CuAgHPS4 (P1)

This crystal was derived from Ag2HPS4 (P1) by replacing 50% of the Ag by Cu in an ordered pattern.

How was it computed?
r2SCAN: meta-GGA DFT (VASP), gave the structure
HSE06: hybrid DFT (Quantum ESPRESSO), at the r2SCAN geometry
PBEsol: plane-wave DFT (GPAW), relaxed for itself

Computing times, on virtual CPUs of a shared Intel Xeon server
Method | k-points | One run
r2SCAN (VASP) | 5×5×5 | not given
PBEsol (GPAW) | 5×5×5 | 3.1 min on 2 CPUs
r2SCAN+D3(BJ) (GPAW) | 5×5×5 | 3.9 min on 4 CPUs
OFR2 (VASP) | 5×5×5 | not given
HSE06 (Quantum ESPRESSO) | 3×3×3 | not given
HSE12s (VASP) | 3×3×3 | not given
One run is the wall time to compute the 8-atom cell from scratch, at fixed geometry with those k-points, plus any analysis of its bands, orbitals and charges, which differs between methods.

The HSE06 k-mesh misses a band edge, which was reached by a step of 0.14 eV along the r2SCAN bands. The formation energy's elemental references include orthorhombic P and the S8 molecule.

Where are the atoms?
The crystal is triclinic (P1). Its primitive cell in POSCAR format:
CuAgHPS4
1.0
5.4325 0.1567 0.0373
-0.2939 5.5298 -0.0154
-2.5859 -2.7144 4.8703
H P S Cu Ag
1 1 4 1 1
Direct
0.5822 0.5046 0.8367
0.7177 0.2259 0.4439
0.0651 0.1951 0.7319
0.3824 0.8982 0.211
0.6264 0.6004 0.6834
0.7964 0.3212 0.191
0.9838 0.9985 0.9666
0.167 0.7637 0.4595

What is known of its stability?
At 0 K, PBEsol finds no imaginary vibration at the zone centre.

What does the calculation predict?
Band gap (eV): r2SCAN gives 1.97, HSE06 gives 2.83, PBEsol gives 1.64
Formation energy (eV/atom): r2SCAN gives −0.282, PBEsol gives −0.230
Volume per atom (Å³): r2SCAN gives 18.36, PBEsol gives 17.58
Bulk modulus (GPa): r2SCAN gives 37, PBEsol gives 38
Harmonic-mean electron mass (m_e): r2SCAN gives 0.617

In r2SCAN the gap is direct; the valence edge is mainly S p and Cu d.